Relaxed structures: CdZn5S3Se3

In CdZn5S3Se3, one S atom in 9 (site 2 of 3) was replaced by P or Sb. All runs used one cell of 36 atoms, in which the atoms and the lattice relaxed.

CdZn5S3Se3 (P3m1), relaxed in r2SCAN (VASP):
{"group": "P3m1", "cell": {"a": 3.949, "c": 19.582}, "sites": [["Cd", "1a", 0, 0, 0.5071], ["S", "1a", 0, 0, 0.6364], ["S", "1c", "2/3", "1/3", 0.2848], ["S", "1c", "2/3", "1/3", 0.9602], ["Se", "1a", 0, 0, 0.1218], ["Se", "1b", "1/3", "2/3", 0.4455], ["Se", "1b", "1/3", "2/3", 0.7976], ["Zn", "1a", 0, 0, 0.9963], ["Zn", "1b", "1/3", "2/3", 0.3207], ["Zn", "1b", "1/3", "2/3", 0.6724], ["Zn", "1c", "2/3", "1/3", 0.1658], ["Zn", "1c", "2/3", "1/3", 0.8414]]}

CdZn5S3Se3 (P3m1), relaxed in PBEsol (VASP):
{"group": "P3m1", "cell": {"a": 3.925, "c": 19.471}, "sites": [["Cd", "1a", 0, 0, 0.5073], ["S", "1a", 0, 0, 0.6361], ["S", "1c", "2/3", "1/3", 0.2852], ["S", "1c", "2/3", "1/3", 0.9602], ["Se", "1a", 0, 0, 0.1219], ["Se", "1b", "1/3", "2/3", 0.4457], ["Se", "1b", "1/3", "2/3", 0.7971], ["Zn", "1a", 0, 0, 0.9963], ["Zn", "1b", "1/3", "2/3", 0.3208], ["Zn", "1b", "1/3", "2/3", 0.6718], ["Zn", "1c", "2/3", "1/3", 0.1663], ["Zn", "1c", "2/3", "1/3", 0.8413]]}

P substituting for S (site 2 of 3) in CdZn5S3Se3 (P3m1), 1 in 9, spin-polarized, relaxed in r2SCAN (VASP):
{"group": "P31m", "cell": {"a": 6.828, "c": 19.643}, "sites": [["Cd", "3c", 0, 0.6705, 0.508], ["P", "1a", 0, 0, 0.2852], ["S", "1a", 0, 0, 0.9601], ["S", "2b", "1/3", "2/3", 0.2854], ["S", "2b", "1/3", "2/3", 0.9598], ["S", "3c", 0, 0.6669, 0.6368], ["Se", "3c", 0, 0.3333, 0.7977], ["Se", "3c", 0, 0.3368, 0.4452], ["Se", "3c", 0, 0.6659, 0.1212], ["Zn", "1a", 0, 0, 0.1678], ["Zn", "1a", 0, 0, 0.8419], ["Zn", "2b", "1/3", "2/3", 0.1671], ["Zn", "2b", "1/3", "2/3", 0.8417], ["Zn", "3c", 0, 0.3264, 0.317], ["Zn", "3c", 0, 0.3334, 0.6732], ["Zn", "3c", 0, 0.6661, 0.9965]]}

P substituting for S (site 2 of 3) in CdZn5S3Se3 (P3m1), 1 in 9, spin-polarized, relaxed in PBEsol (VASP):
{"group": "P31m", "cell": {"a": 6.779, "c": 19.565}, "sites": [["Cd", "3c", 0, 0.6704, 0.5085], ["P", "1a", 0, 0, 0.2856], ["S", "1a", 0, 0, 0.9603], ["S", "2b", "1/3", "2/3", 0.2855], ["S", "2b", "1/3", "2/3", 0.9597], ["S", "3c", 0, 0.6669, 0.6366], ["Se", "3c", 0, 0.3331, 0.7973], ["Se", "3c", 0, 0.3371, 0.4454], ["Se", "3c", 0, 0.6663, 0.121], ["Zn", "1a", 0, 0, 0.169], ["Zn", "1a", 0, 0, 0.8421], ["Zn", "2b", "1/3", "2/3", 0.1673], ["Zn", "2b", "1/3", "2/3", 0.8416], ["Zn", "3c", 0, 0.3273, 0.3169], ["Zn", "3c", 0, 0.3333, 0.6728], ["Zn", "3c", 0, 0.6658, 0.9964]]}

Sb substituting for S (site 2 of 3) in CdZn5S3Se3 (P3m1), 1 in 9, spin-polarized, relaxed in r2SCAN (VASP):
{"group": "P31m", "cell": {"a": 6.895, "c": 19.67}, "sites": [["Cd", "3c", 0, 0.6714, 0.5092], ["S", "1a", 0, 0, 0.9598], ["S", "2b", "1/3", "2/3", 0.2846], ["S", "2b", "1/3", "2/3", 0.9585], ["S", "3c", 0, 0.6673, 0.6382], ["Sb", "1a", 0, 0, 0.2876], ["Se", "3c", 0, 0.3329, 0.7978], ["Se", "3c", 0, 0.339, 0.4485], ["Se", "3c", 0, 0.6612, 0.1192], ["Zn", "1a", 0, 0, 0.1555], ["Zn", "1a", 0, 0, 0.8412], ["Zn", "2b", "1/3", "2/3", 0.1656], ["Zn", "2b", "1/3", "2/3", 0.84], ["Zn", "3c", 0, 0.3334, 0.6732], ["Zn", "3c", 0, 0.3579, 0.3225], ["Zn", "3c", 0, 0.6649, 0.9942]]}

Sb substituting for S (site 2 of 3) in CdZn5S3Se3 (P3m1), 1 in 9, spin-polarized, relaxed in PBEsol (VASP):
{"group": "P31m", "cell": {"a": 6.853, "c": 19.553}, "sites": [["Cd", "3c", 0, 0.6716, 0.5094], ["S", "1a", 0, 0, 0.96], ["S", "2b", "1/3", "2/3", 0.285], ["S", "2b", "1/3", "2/3", 0.9585], ["S", "3c", 0, 0.6673, 0.6379], ["Sb", "1a", 0, 0, 0.2876], ["Se", "3c", 0, 0.3329, 0.7975], ["Se", "3c", 0, 0.3391, 0.4486], ["Se", "3c", 0, 0.661, 0.1193], ["Zn", "1a", 0, 0, 0.1559], ["Zn", "1a", 0, 0, 0.8413], ["Zn", "2b", "1/3", "2/3", 0.1659], ["Zn", "2b", "1/3", "2/3", 0.8401], ["Zn", "3c", 0, 0.3334, 0.6726], ["Zn", "3c", 0, 0.3577, 0.3225], ["Zn", "3c", 0, 0.6643, 0.9941]]}
